Relaxed structures: Sc3Zr5N8

One point defect at a time was put into Sc3Zr5N8: N vacancy (next to 2 Sc and 4 Zr); Sc vacancy; Zr vacancy (site 2 of 3). The perfect cell has 32 atoms. Its lattice was held, and the atoms relaxed.

Sc3Zr5N8 (R-3m), relaxed in r2SCAN+SOC:
{"group": "R-3m", "cell": {"a": 6.436, "c": 15.781}, "sites": [["N", "6c", 0, 0, 0.2499], ["N", "18h", 0.0012, 0.5006, 0.7506], ["Sc", "9d", 0, 0.5, 0.5], ["Zr", "3a", 0, 0, 0], ["Zr", "3b", 0, 0, 0.5], ["Zr", "9e", 0, 0.5, 0]]}

A neutral N vacancy (next to 2 Sc and 4 Zr) in Sc3Zr5N8 (R-3m), 32-atom cell, relaxed in r2SCAN:
31
Lattice="3.2181 5.5739 0 6.4361 0 0 3.2181 1.858 -10.5158" pbc="T T T"
N 6.434 3.717 -9.204
N 9.654 3.716 -9.196
N 8.043 6.504 -9.194
N 11.263 6.503 -9.196
Sc 4.829 2.781 -7.88
Sc 8.047 2.786 -7.872
Sc 6.442 5.576 -7.88
Zr 9.656 5.573 -7.867
N 3.229 1.852 -6.593
N 6.427 1.859 -6.593
N 4.837 4.639 -6.599
N 8.04 4.652 -6.593
Zr 3.25 3.73 -5.276
Zr 6.39 3.743 -5.289
Zr 4.831 6.468 -5.276
Zr 4.827 0.929 -5.237
N 4.846 2.79 -3.928
N 6.443 5.556 -3.928
N 9.651 5.576 -3.938
Zr 3.254 1.837 -2.602
Sc 6.39 1.829 -2.592
Sc 4.825 4.646 -2.645
Sc 8.047 4.7 -2.592
N 1.599 0.926 -1.314
N 4.843 0.92 -1.332
N 3.216 3.726 -1.314
N 6.434 3.717 -1.306
Zr 3.214 0.007 -0.014
Zr 4.819 2.787 -0.014
Zr 8.043 2.788 -0.02
Zr 3.22 5.573 -0.006

A neutral N vacancy (next to 2 Sc and 4 Zr) in Sc3Zr5N8 (R-3m), 32-atom cell, relaxed in PBEsol:
31
Lattice="3.1946 5.5332 0 6.3892 0 0 3.1946 1.8444 -10.442" pbc="T T T"
N 6.387 3.69 -9.137
N 9.584 3.687 -9.13
N 7.983 6.457 -9.128
N 11.183 6.456 -9.13
Sc 4.794 2.761 -7.826
Sc 7.988 2.766 -7.817
Sc 6.395 5.535 -7.826
Zr 9.585 5.533 -7.816
N 3.201 1.841 -6.542
N 6.385 1.848 -6.542
N 4.802 4.605 -6.547
N 7.981 4.613 -6.542
Zr 6.342 3.716 -5.253
Zr 4.792 0.922 -5.202
Zr 3.231 3.707 -5.244
Zr 4.795 6.415 -5.244
N 4.807 2.769 -3.901
N 6.395 5.519 -3.901
N 9.582 5.534 -3.908
Zr 3.234 1.822 -2.58
Sc 6.342 1.816 -2.573
Sc 4.791 4.612 -2.625
Sc 7.988 4.666 -2.573
N 1.588 0.921 -1.31
N 4.806 0.914 -1.326
N 3.191 3.697 -1.31
N 6.389 3.689 -1.303
Zr 3.191 0.005 -0.011
Zr 4.786 2.767 -0.011
Zr 7.984 2.768 -0.018
Zr 3.196 5.532 -0.006

A neutral Sc vacancy in Sc3Zr5N8 (R-3m), 32-atom cell, relaxed in r2SCAN:
{"group": "C2/m", "cell": {"a": 11.148, "b": 6.436, "c": 11.153, "beta": 109.46}, "sites": [["N", "4i", 0.1235, 0, 0.8751], ["N", "4i", 0.1248, 0.5, 0.8739], ["N", "4i", 0.1266, 0, 0.3777], ["N", "4i", 0.1297, 0.5, 0.3659], ["N", "8j", 0.1246, 0.2475, 0.1245], ["N", "8j", 0.1301, 0.2378, 0.6316], ["Sc", "2a", 0, 0, 0], ["Sc", "4e", 0.25, 0.25, 0], ["Sc", "4f", 0.25, 0.25, 0.5], ["Zr", "2b", 0, 0.5, 0], ["Zr", "2c", 0, 0, 0.5], ["Zr", "4i", 0.2459, 0.5, 0.7454], ["Zr", "4i", 0.2489, 0.5, 0.2468], ["Zr", "8j", 0.0008, 0.2544, 0.2556]]}

A neutral Sc vacancy in Sc3Zr5N8 (R-3m), 32-atom cell, relaxed in PBEsol:
{"group": "C2/m", "cell": {"a": 11.067, "b": 6.389, "c": 11.074, "beta": 109.46}, "sites": [["N", "4i", 0.1236, 0.5, 0.3752], ["N", "4i", 0.1249, 0, 0.374], ["N", "4i", 0.1266, 0.5, 0.8777], ["N", "4i", 0.1295, 0, 0.8669], ["N", "8j", 0.1247, 0.2526, 0.6245], ["N", "8j", 0.1296, 0.2611, 0.1308], ["Sc", "2d", 0, 0.5, 0.5], ["Sc", "4e", 0.25, 0.25, 0], ["Sc", "4f", 0.25, 0.25, 0.5], ["Zr", "2b", 0, 0.5, 0], ["Zr", "2c", 0, 0, 0.5], ["Zr", "4i", 0.2461, 0, 0.2455], ["Zr", "4i", 0.249, 0, 0.7467], ["Zr", "8j", 0.0009, 0.2459, 0.7552]]}

A neutral Zr vacancy (site 2 of 3) in Sc3Zr5N8 (R-3m), 32-atom cell, relaxed in r2SCAN:
{"group": "R-3m", "cell": {"a": 6.436, "c": 31.547}, "sites": [["N", "6c", 0, 0, 0.1258], ["N", "6c", 0, 0, 0.3757], ["N", "18h", 0.0028, 0.5014, 0.6252], ["N", "18h", 0.0146, 0.5073, 0.8778], ["Sc", "9d", 0, 0.5, 0.5], ["Sc", "9e", 0, 0.5, 0], ["Zr", "3a", 0, 0, 0], ["Zr", "6c", 0, 0, 0.2512], ["Zr", "18h", 0.0065, 0.5032, 0.2477]]}

A neutral Zr vacancy (site 2 of 3) in Sc3Zr5N8 (R-3m), 32-atom cell, relaxed in PBEsol:
{"group": "R-3m", "cell": {"a": 6.389, "c": 31.326}, "sites": [["N", "6c", 0, 0, 0.1258], ["N", "6c", 0, 0, 0.3756], ["N", "18h", 0.0025, 0.5012, 0.6251], ["N", "18h", 0.0134, 0.5067, 0.8775], ["Sc", "9d", 0, 0.5, 0.5], ["Sc", "9e", 0, 0.5, 0], ["Zr", "3a", 0, 0, 0], ["Zr", "6c", 0, 0, 0.2511], ["Zr", "18h", 0.006, 0.503, 0.2478]]}

A neutral Zr vacancy (site 2 of 3) in Sc3Zr5N8 (R-3m), 32-atom cell, relaxed in r2SCAN+SOC:
{"group": "R-3m", "cell": {"a": 6.436, "c": 31.562}, "sites": [["N", "6c", 0, 0, 0.1258], ["N", "6c", 0, 0, 0.3757], ["N", "18h", 0.0029, 0.5014, 0.6252], ["N", "18h", 0.0146, 0.5073, 0.8778], ["Sc", "9d", 0, 0.5, 0.5], ["Sc", "9e", 0, 0.5, 0], ["Zr", "3a", 0, 0, 0], ["Zr", "6c", 0, 0, 0.2512], ["Zr", "18h", 0.0065, 0.5032, 0.2477]]}
